Relaxed structures: CaRhAl5

In CaRhAl5, one Ca atom in 4 was replaced by Na, Zr or La. All runs used one cell of 28 atoms, in which the atoms and the lattice relaxed.

CaRhAl5 (P4/mmm), relaxed in r2SCAN+SOC (our DFT code):
{"group": "P4/mmm", "cell": {"a": 4.291, "c": 6.883}, "sites": [["Al", "1c", 0.5, 0.5, 0], ["Al", "4i", 0, 0.5, 0.3052], ["Ca", "1a", 0, 0, 0], ["Rh", "1b", 0, 0, 0.5]]}

Na substituting for Ca in CaRhAl5 (P4/mmm), 1 in 4, relaxed in r2SCAN (our DFT code):
{"group": "I4/mmm", "cell": {"a": 8.565, "c": 13.707}, "sites": [["Al", "8h", 0.2479, 0.2479, 0], ["Al", "16n", 0, 0.2474, 0.1513], ["Al", "16n", 0, 0.2518, 0.3476], ["Ca", "2b", 0, 0, 0.5], ["Ca", "4c", 0, 0.5, 0], ["Na", "2a", 0, 0, 0], ["Rh", "4d", 0, 0.5, 0.25], ["Rh", "4e", 0, 0, 0.2519]]}

Na substituting for Ca in CaRhAl5 (P4/mmm), 1 in 4, relaxed in PBEsol (GPAW):
{"group": "I4/mmm", "cell": {"a": 8.538, "c": 13.73}, "sites": [["Al", "8h", 0.2481, 0.2481, 0], ["Al", "16n", 0, 0.2476, 0.1511], ["Al", "16n", 0, 0.2517, 0.3483], ["Ca", "2b", 0, 0, 0.5], ["Ca", "4c", 0, 0.5, 0], ["Na", "2a", 0, 0, 0], ["Rh", "4d", 0, 0.5, 0.25], ["Rh", "4e", 0, 0, 0.252]]}

Na substituting for Ca in CaRhAl5 (P4/mmm), 1 in 4, relaxed in r2SCAN+SOC (our DFT code):
{"group": "I4/mmm", "cell": {"a": 8.564, "c": 13.705}, "sites": [["Al", "8h", 0.2477, 0.2477, 0], ["Al", "16n", 0, 0.2473, 0.1513], ["Al", "16n", 0, 0.2518, 0.3476], ["Ca", "2b", 0, 0, 0.5], ["Ca", "4c", 0, 0.5, 0], ["Na", "2a", 0, 0, 0], ["Rh", "4d", 0, 0.5, 0.25], ["Rh", "4e", 0, 0, 0.252]]}

Na substituting for Ca in CaRhAl5 (P4/mmm), 1 in 4, relaxed in HSE06 (our DFT code):
{"group": "I4/mmm", "cell": {"a": 8.55, "c": 13.767}, "sites": [["Al", "8h", 0.2472, 0.2472, 0], ["Al", "16n", 0, 0.2472, 0.1521], ["Al", "16n", 0, 0.2522, 0.347], ["Ca", "2b", 0, 0, 0.5], ["Ca", "4c", 0, 0.5, 0], ["Na", "2a", 0, 0, 0], ["Rh", "4d", 0, 0.5, 0.25], ["Rh", "4e", 0, 0, 0.2527]]}

Na substituting for Ca in CaRhAl5 (P4/mmm), 1 in 4, relaxed in HSEsol (our DFT code):
{"group": "I4/mmm", "cell": {"a": 8.496, "c": 13.678}, "sites": [["Al", "8h", 0.2479, 0.2479, 0], ["Al", "16n", 0, 0.2475, 0.1521], ["Al", "16n", 0, 0.252, 0.3474], ["Ca", "2b", 0, 0, 0.5], ["Ca", "4c", 0, 0.5, 0], ["Na", "2a", 0, 0, 0], ["Rh", "4d", 0, 0.5, 0.25], ["Rh", "4e", 0, 0, 0.2524]]}

Zr substituting for Ca in CaRhAl5 (P4/mmm), 1 in 4, relaxed in r2SCAN (our DFT code):
{"group": "I4/mmm", "cell": {"a": 8.52, "c": 13.682}, "sites": [["Al", "8h", 0.2468, 0.2468, 0], ["Al", "16n", 0, 0.2471, 0.1503], ["Al", "16n", 0, 0.251, 0.347], ["Ca", "2b", 0, 0, 0.5], ["Ca", "4c", 0, 0.5, 0], ["Rh", "4d", 0, 0.5, 0.25], ["Rh", "4e", 0, 0, 0.2502], ["Zr", "2a", 0, 0, 0]]}

Zr substituting for Ca in CaRhAl5 (P4/mmm), 1 in 4, relaxed in PBEsol (GPAW):
{"group": "I4/mmm", "cell": {"a": 8.492, "c": 13.694}, "sites": [["Al", "8h", 0.2468, 0.2468, 0], ["Al", "16n", 0, 0.2473, 0.1498], ["Al", "16n", 0, 0.2509, 0.3476], ["Ca", "2b", 0, 0, 0.5], ["Ca", "4c", 0, 0.5, 0], ["Rh", "4d", 0, 0.5, 0.25], ["Rh", "4e", 0, 0, 0.25], ["Zr", "2a", 0, 0, 0]]}

Zr substituting for Ca in CaRhAl5 (P4/mmm), 1 in 4, relaxed in r2SCAN+SOC (our DFT code):
{"group": "I4/mmm", "cell": {"a": 8.521, "c": 13.683}, "sites": [["Al", "8h", 0.2467, 0.2467, 0], ["Al", "16n", 0, 0.2471, 0.1503], ["Al", "16n", 0, 0.251, 0.347], ["Ca", "2b", 0, 0, 0.5], ["Ca", "4c", 0, 0.5, 0], ["Rh", "4d", 0, 0.5, 0.25], ["Rh", "4e", 0, 0, 0.2502], ["Zr", "2a", 0, 0, 0]]}

Zr substituting for Ca in CaRhAl5 (P4/mmm), 1 in 4, relaxed in HSE06 (our DFT code):
{"group": "I4/mmm", "cell": {"a": 8.513, "c": 13.698}, "sites": [["Al", "8h", 0.2466, 0.2466, 0], ["Al", "16n", 0, 0.2468, 0.1507], ["Al", "16n", 0, 0.2511, 0.3465], ["Ca", "2b", 0, 0, 0.5], ["Ca", "4c", 0, 0.5, 0], ["Rh", "4d", 0, 0.5, 0.25], ["Rh", "4e", 0, 0, 0.2502], ["Zr", "2a", 0, 0, 0]]}

Zr substituting for Ca in CaRhAl5 (P4/mmm), 1 in 4, relaxed in HSEsol (our DFT code):
{"group": "I4/mmm", "cell": {"a": 8.459, "c": 13.62}, "sites": [["Al", "8h", 0.2468, 0.2468, 0], ["Al", "16n", 0, 0.247, 0.1506], ["Al", "16n", 0, 0.251, 0.3468], ["Ca", "2b", 0, 0, 0.5], ["Ca", "4c", 0, 0.5, 0], ["Rh", "4d", 0, 0.5, 0.25], ["Rh", "4e", 0, 0, 0.2501], ["Zr", "2a", 0, 0, 0]]}

La substituting for Ca in CaRhAl5 (P4/mmm), 1 in 4, relaxed in r2SCAN (our DFT code):
{"group": "I4/mmm", "cell": {"a": 8.61, "c": 13.915}, "sites": [["Al", "8h", 0.2466, 0.2466, 0.5], ["Al", "16n", 0, 0.2488, 0.3478], ["Al", "16n", 0, 0.2524, 0.155], ["Ca", "2b", 0, 0, 0.5], ["Ca", "4c", 0, 0.5, 0], ["La", "2a", 0, 0, 0], ["Rh", "4d", 0, 0.5, 0.25], ["Rh", "4e", 0, 0, 0.2506]]}

La substituting for Ca in CaRhAl5 (P4/mmm), 1 in 4, relaxed in PBEsol (GPAW):
{"group": "I4/mmm", "cell": {"a": 8.574, "c": 13.923}, "sites": [["Al", "8h", 0.247, 0.247, 0.5], ["Al", "16n", 0, 0.2491, 0.3481], ["Al", "16n", 0, 0.2521, 0.1542], ["Ca", "2b", 0, 0, 0.5], ["Ca", "4c", 0, 0.5, 0], ["La", "2a", 0, 0, 0], ["Rh", "4d", 0, 0.5, 0.25], ["Rh", "4e", 0, 0, 0.2506]]}

La substituting for Ca in CaRhAl5 (P4/mmm), 1 in 4, relaxed in r2SCAN+SOC (our DFT code):
{"group": "I4/mmm", "cell": {"a": 8.612, "c": 13.913}, "sites": [["Al", "8h", 0.2466, 0.2466, 0.5], ["Al", "16n", 0, 0.2488, 0.3478], ["Al", "16n", 0, 0.2524, 0.1551], ["Ca", "2b", 0, 0, 0.5], ["Ca", "4c", 0, 0.5, 0], ["La", "2a", 0, 0, 0], ["Rh", "4d", 0, 0.5, 0.25], ["Rh", "4e", 0, 0, 0.2507]]}

La substituting for Ca in CaRhAl5 (P4/mmm), 1 in 4, relaxed in HSE06 (our DFT code):
{"group": "I4/mmm", "cell": {"a": 8.601, "c": 13.931}, "sites": [["Al", "8h", 0.2466, 0.2466, 0.5], ["Al", "16n", 0, 0.2487, 0.3472], ["Al", "16n", 0, 0.2524, 0.1553], ["Ca", "2b", 0, 0, 0.5], ["Ca", "4c", 0, 0.5, 0], ["La", "2a", 0, 0, 0], ["Rh", "4d", 0, 0.5, 0.25], ["Rh", "4e", 0, 0, 0.2503]]}

La substituting for Ca in CaRhAl5 (P4/mmm), 1 in 4, relaxed in HSEsol (our DFT code):
{"group": "I4/mmm", "cell": {"a": 8.549, "c": 13.841}, "sites": [["Al", "8h", 0.2467, 0.2467, 0.5], ["Al", "16n", 0, 0.2488, 0.3474], ["Al", "16n", 0, 0.2523, 0.1552], ["Ca", "2b", 0, 0, 0.5], ["Ca", "4c", 0, 0.5, 0], ["La", "2a", 0, 0, 0], ["Rh", "4d", 0, 0.5, 0.25], ["Rh", "4e", 0, 0, 0.2505]]}
